Computed properties of SrMgC4 (C2/m)

SrMgC4 was built from SrCaC4 (C2/m; itself made from CaC2 by substitution) by replacing Ca by Mg.

How was it computed?
We optimised the atoms and lattice with plane-wave PBE in VASP, keeping the symmetry. We then ran the hybrid HSE06@PBE (GPAW) on the result. For comparison we relaxed it with the machine-learned potential PET-OMat-S.

Computing times, on virtual CPUs of a shared server
Method | k-points | One run
PBE (VASP) | 7×7×4 | not given
r2SCAN (Quantum ESPRESSO) | 7×7×4 | 4.3 min on 4 CPUs
HSE06@PBE (GPAW) | 4×4×2 | not given
PET-OMat-S | n/a | under 1 s on 1 CPU
One run is the wall time to compute the 6-atom cell from scratch, at fixed geometry with those k-points, plus any analysis of its bands, orbitals and charges, which differs between methods.

A machine-learned potential finds that this structure, once disturbed, distorts and gains at least 25 meV per atom. The formation energy's elemental references include diamond-cubic C.

Where are the atoms?
The crystal is monoclinic (C2/m). Its primitive cell in fractional coordinates:
a, b, c = 4.149, 4.149, 7.351 Å; α, β, γ = 112.08°, 112.08°, 57.14°
C 0.3181 0.3181 0.6699
C 0.2143 0.2143 0.7701
C 0.7857 0.7857 0.2299
C 0.6819 0.6819 0.3301
Mg 0.5 0.5 0.5
Sr 0 0 0

What does the calculation predict?
Band gap (eV): PBE gives 1.79, HSE06@PBE gives 2.98
Formation energy (eV/atom): PBE gives 0.180, PET-OMat-S gives 0.182
Volume per atom (Å³): PBE gives 16.01, PET-OMat-S gives 15.73
Bulk modulus (GPa): PBE gives 48, PET-OMat-S gives 50

In PBE the gap is indirect; the valence edge is mainly C p; the conduction edge is mainly C p and Sr d. Local-orbital PBEsol in the program SIESTA disagrees on the formation energy, giving 0.385 eV/atom.

What is known of its stability?
At 0 K, PBE finds it unstable, with imaginary vibration at the zone centre (down to 104i cm⁻¹). In PBE it is unstable against its elements.